Relaxed structures: AgGaSeS

Biaxial strain was applied to AgGaSeS in the (001) plane. Positive strain is tensile. Indices refer to the conventional cell of the ordered crystal (I212121). On the tetragonal axes of the simpler crystal in which Se and S aren't told apart, (001) is of the type {001}. The atoms and the rest of the lattice relaxed, so that the only stress is the imposed one.

AgGaSeS (I212121), relaxed in LDA (CP2K):
{"group": "I2_12_12_1", "cell": {"a": 5.616, "b": 5.822, "c": 10.768}, "sites": [["Ag", "4c", 0, 0.25, 0.6068], ["Ga", "4c", 0, 0.25, 0.1232], ["S", "4b", 0.25, 0.0382, 0], ["Se", "4a", 0.2356, 0.5, 0.25]]}

AgGaSeS (I212121), -1% biaxial strain in the (001) plane, relaxed in r2SCAN (VASP):
{"group": "I2_12_12_1", "cell": {"a": 5.7, "b": 5.922, "c": 10.868}, "sites": [["Ag", "4c", 0, 0.25, 0.6053], ["Ga", "4c", 0, 0.25, 0.1232], ["S", "4b", 0.25, 0.0458, 0], ["Se", "4a", 0.2283, 0.5, 0.25]]}

AgGaSeS (I212121), -1% biaxial strain in the (001) plane, relaxed in PBEsol (GPAW):
{"group": "I2_12_12_1", "cell": {"a": 5.635, "b": 5.819, "c": 11.028}, "sites": [["Ag", "4c", 0, 0.25, 0.6066], ["Ga", "4c", 0, 0.25, 0.1236], ["S", "4b", 0.25, 0.0365, 0], ["Se", "4a", 0.2371, 0.5, 0.25]]}

AgGaSeS (I212121), -1% biaxial strain in the (001) plane, relaxed in LDA (CP2K):
{"group": "I2_12_12_1", "cell": {"a": 5.56, "b": 5.764, "c": 10.924}, "sites": [["Ag", "4c", 0, 0.25, 0.6067], ["Ga", "4c", 0, 0.25, 0.1234], ["S", "4b", 0.25, 0.0381, 0], ["Se", "4a", 0.2368, 0.5, 0.25]]}

AgGaSeS (I212121), -2% biaxial strain in the (001) plane, relaxed in r2SCAN (VASP):
{"group": "I2_12_12_1", "cell": {"a": 5.643, "b": 5.862, "c": 11.023}, "sites": [["Ag", "4c", 0, 0.25, 0.605], ["Ga", "4c", 0, 0.25, 0.1235], ["S", "4b", 0.25, 0.0456, 0], ["Se", "4a", 0.2298, 0.5, 0.25]]}

AgGaSeS (I212121), -2% biaxial strain in the (001) plane, relaxed in PBEsol (GPAW):
{"group": "I2_12_12_1", "cell": {"a": 5.579, "b": 5.761, "c": 11.184}, "sites": [["Ag", "4c", 0, 0.25, 0.6064], ["Ga", "4c", 0, 0.25, 0.1239], ["S", "4b", 0.25, 0.0365, 0], ["Se", "4a", 0.2384, 0.5, 0.25]]}

AgGaSeS (I212121), -2% biaxial strain in the (001) plane, relaxed in LDA (CP2K):
{"group": "I2_12_12_1", "cell": {"a": 5.504, "b": 5.706, "c": 11.078}, "sites": [["Ag", "4c", 0, 0.25, 0.6066], ["Ga", "4c", 0, 0.25, 0.1236], ["S", "4b", 0.25, 0.0381, 0], ["Se", "4a", 0.2379, 0.5, 0.25]]}

AgGaSeS (I212121), -3% biaxial strain in the (001) plane, relaxed in r2SCAN (VASP):
{"group": "I2_12_12_1", "cell": {"a": 5.585, "b": 5.802, "c": 11.177}, "sites": [["Ag", "4c", 0, 0.25, 0.6049], ["Ga", "4c", 0, 0.25, 0.1237], ["S", "4b", 0.25, 0.0453, 0], ["Se", "4a", 0.2311, 0.5, 0.25]]}

AgGaSeS (I212121), -3% biaxial strain in the (001) plane, relaxed in PBEsol (GPAW):
{"group": "I2_12_12_1", "cell": {"a": 5.522, "b": 5.702, "c": 11.339}, "sites": [["Ag", "4c", 0, 0.25, 0.6064], ["Ga", "4c", 0, 0.25, 0.1241], ["S", "4b", 0.25, 0.0365, 0], ["Se", "4a", 0.2398, 0.5, 0.25]]}

AgGaSeS (I212121), -3% biaxial strain in the (001) plane, relaxed in LDA (CP2K):
{"group": "I2_12_12_1", "cell": {"a": 5.448, "b": 5.648, "c": 11.231}, "sites": [["Ag", "4c", 0, 0.25, 0.6065], ["Ga", "4c", 0, 0.25, 0.1237], ["S", "4b", 0.25, 0.0381, 0], ["Se", "4a", 0.2391, 0.5, 0.25]]}

AgGaSeS (I212121), -3% biaxial strain in the (001) plane, other dimensions held, relaxed in r2SCAN (VASP):
{"group": "I2_12_12_1", "cell": {"a": 5.585, "b": 5.802, "c": 10.711}, "sites": [["Ag", "4c", 0, 0.25, 0.6023], ["Ga", "4c", 0, 0.25, 0.1245], ["S", "4b", 0.25, 0.0455, 0], ["Se", "4a", 0.2335, 0.5, 0.25]]}

AgGaSeS (I212121), -3% biaxial strain in the (001) plane, other dimensions held, relaxed in PBEsol (GPAW):
{"group": "I2_12_12_1", "cell": {"a": 5.522, "b": 5.702, "c": 10.869}, "sites": [["Ag", "4c", 0, 0.25, 0.6035], ["Ga", "4c", 0, 0.25, 0.1253], ["S", "4b", 0.25, 0.0377, 0], ["Se", "4a", 0.2424, 0.5, 0.25]]}

AgGaSeS (I212121), -3% biaxial strain in the (001) plane, other dimensions held, relaxed in LDA (CP2K):
{"group": "I2_12_12_1", "cell": {"a": 5.448, "b": 5.648, "c": 10.768}, "sites": [["Ag", "4c", 0, 0.25, 0.6037], ["Ga", "4c", 0, 0.25, 0.1249], ["S", "4b", 0.25, 0.0398, 0], ["Se", "4a", 0.2412, 0.5, 0.25]]}
